Relaxed structures: Y3Zn2Al3

One point defect at a time was put into Y3Zn2Al3: Al-on-Zn antisite; Y interstitial. The perfect cell has 48 atoms. Its lattice was held, and the atoms relaxed.

A neutral Al-on-Zn antisite in Y3Zn2Al3 (Cmcm), 48-atom cell, relaxed in r2SCAN:
48
Lattice="6.6327 5.2943 0 -6.6327 5.2943 0 0 0 14.7203" pbc="T T T"
Al 0.006 1.223 0.571
Al -2.217 6.517 0.571
Al 2.211 6.515 0.576
Zn -2.208 2.176 1.48
Zn 2.211 2.174 1.483
Zn -0.003 7.471 1.48
Y -4.422 4.335 1.614
Y 0 4.335 1.611
Y 4.422 4.335 1.611
Y 0.003 1.436 3.678
Al -2.207 3.616 3.676
Al 2.211 3.626 3.676
Y -2.214 6.73 3.678
Y 2.211 6.738 3.681
Al -0.004 8.911 3.676
Y -4.422 4.348 5.73
Y 0.006 4.343 5.737
Y 4.416 4.343 5.737
Zn -2.212 2.186 5.876
Zn 2.211 2.184 5.871
Zn 0.001 7.48 5.876
Al 0.001 1.237 6.782
Al -2.212 6.531 6.782
Al 2.211 6.512 6.774
Al -2.178 4.091 7.924
Al 2.211 4.074 7.938
Al -0.033 9.385 7.924
Zn 0.003 3.11 8.841
Zn -2.213 8.404 8.841
Al 2.211 8.428 8.88
Y -0.004 6.239 8.974
Y 4.426 6.239 8.974
Y -4.422 6.264 8.978
Al -0.002 1.684 11.041
Y 2.211 3.841 11.044
Y -2.223 3.863 11.046
Al -2.209 6.978 11.041
Y 0.012 9.158 11.046
Al 2.211 6.937 11.076
Y -4.422 6.24 13.087
Y -0.006 6.245 13.112
Y 4.428 6.245 13.112
Zn 0.002 3.111 13.244
Zn -2.213 8.405 13.244
Zn 2.211 8.402 13.247
Al 2.211 4.066 14.145
Al -2.211 4.063 14.152
Al 0 9.357 14.152

A neutral Al-on-Zn antisite in Y3Zn2Al3 (Cmcm), 48-atom cell, relaxed in PBEsol:
48
Lattice="6.5787 5.2433 0 -6.5787 5.2433 0 0 0 14.5788" pbc="T T T"
Al 0.005 1.22 0.562
Al -2.198 6.463 0.562
Al 2.193 6.461 0.564
Zn -2.191 2.161 1.473
Zn 2.193 2.16 1.474
Zn -0.002 7.404 1.473
Y -4.386 4.309 1.608
Y -0.001 4.31 1.607
Y 4.387 4.31 1.607
Y 0 1.435 3.643
Al -2.191 3.603 3.641
Al 2.193 3.608 3.639
Y -2.193 6.679 3.643
Y 2.193 6.684 3.643
Al -0.002 8.846 3.641
Y -4.386 4.327 5.666
Y 0.006 4.322 5.667
Y 4.38 4.322 5.667
Zn -2.195 2.175 5.815
Zn 2.193 2.172 5.809
Zn 0.002 7.419 5.815
Al -0.001 1.241 6.723
Al -2.192 6.484 6.723
Al 2.193 6.453 6.71
Al -2.154 4.048 7.842
Al -0.039 9.291 7.842
Al 2.193 4.021 7.853
Zn 0.004 3.075 8.767
Zn -2.197 8.318 8.767
Al 2.193 8.335 8.79
Y -4.386 6.192 8.895
Y -0.003 6.162 8.9
Y 4.389 6.162 8.9
Al 0.002 1.638 10.934
Y -2.191 3.807 10.941
Y 2.193 3.793 10.937
Al -2.195 6.881 10.934
Y -0.002 9.051 10.941
Al 2.193 6.855 10.975
Y -4.386 6.162 12.956
Y -0.007 6.166 12.976
Y 4.393 6.166 12.976
Zn 0.003 3.072 13.109
Zn -2.195 8.315 13.109
Zn 2.193 8.314 13.116
Al -2.192 4.013 14.02
Al 2.193 4.016 14.015
Al -0.001 9.257 14.02

A neutral Y interstitial in Y3Zn2Al3 (Cmcm), 48-atom cell, relaxed in r2SCAN:
{"group": "Amm2", "cell": {"a": 14.72, "b": 13.265, "c": 10.589}, "sites": [["Al", "2a", 0, 0, 0.1791], ["Al", "2b", 0.5, 0, 0.4783], ["Al", "4c", 0.2059, 0, 0.4461], ["Al", "4c", 0.2885, 0, 0.2274], ["Al", "4d", 0, 0.1654, 0.6812], ["Al", "4e", 0.5, 0.1548, 0.9644], ["Al", "8f", 0.2052, 0.1697, 0.9482], ["Al", "8f", 0.2979, 0.1643, 0.7291], ["Y", "2a", 0, 0, 0.4723], ["Y", "2b", 0.5, 0, 0.1907], ["Y", "2b", 0.5, 0, 0.7531], ["Y", "4c", 0.1408, 0, 0.7447], ["Y", "4c", 0.3391, 0, 0.9427], ["Y", "4d", 0, 0.1683, 0.9731], ["Y", "4e", 0.5, 0.2171, 0.6884], ["Y", "8f", 0.1401, 0.1679, 0.2438], ["Y", "8f", 0.3584, 0.1667, 0.4289], ["Zn", "4c", 0.1454, 0, 0.0423], ["Zn", "4c", 0.3354, 0, 0.6153], ["Zn", "8f", 0.1475, 0.1649, 0.541], ["Zn", "8f", 0.3419, 0.1649, 0.1269]]}

A neutral Y interstitial in Y3Zn2Al3 (Cmcm), 48-atom cell, relaxed in PBEsol:
{"group": "Amm2", "cell": {"a": 14.579, "b": 13.157, "c": 10.487}, "sites": [["Al", "2a", 0, 0, 0.1831], ["Al", "2b", 0.5, 0, 0.4741], ["Al", "4c", 0.2052, 0, 0.4459], ["Al", "4c", 0.2891, 0, 0.2272], ["Al", "4d", 0, 0.1654, 0.6843], ["Al", "4e", 0.5, 0.1545, 0.9621], ["Al", "8f", 0.2049, 0.1697, 0.9484], ["Al", "8f", 0.2977, 0.1643, 0.7282], ["Y", "2a", 0, 0, 0.4747], ["Y", "2b", 0.5, 0, 0.1879], ["Y", "2b", 0.5, 0, 0.7499], ["Y", "4c", 0.1403, 0, 0.7462], ["Y", "4c", 0.3393, 0, 0.9411], ["Y", "4d", 0, 0.1682, 0.9756], ["Y", "4e", 0.5, 0.2187, 0.6882], ["Y", "8f", 0.1397, 0.168, 0.2456], ["Y", "8f", 0.3586, 0.1668, 0.4277], ["Zn", "4c", 0.1453, 0, 0.0432], ["Zn", "4c", 0.3355, 0, 0.6136], ["Zn", "8f", 0.1479, 0.1649, 0.543], ["Zn", "8f", 0.3417, 0.1647, 0.1251]]}
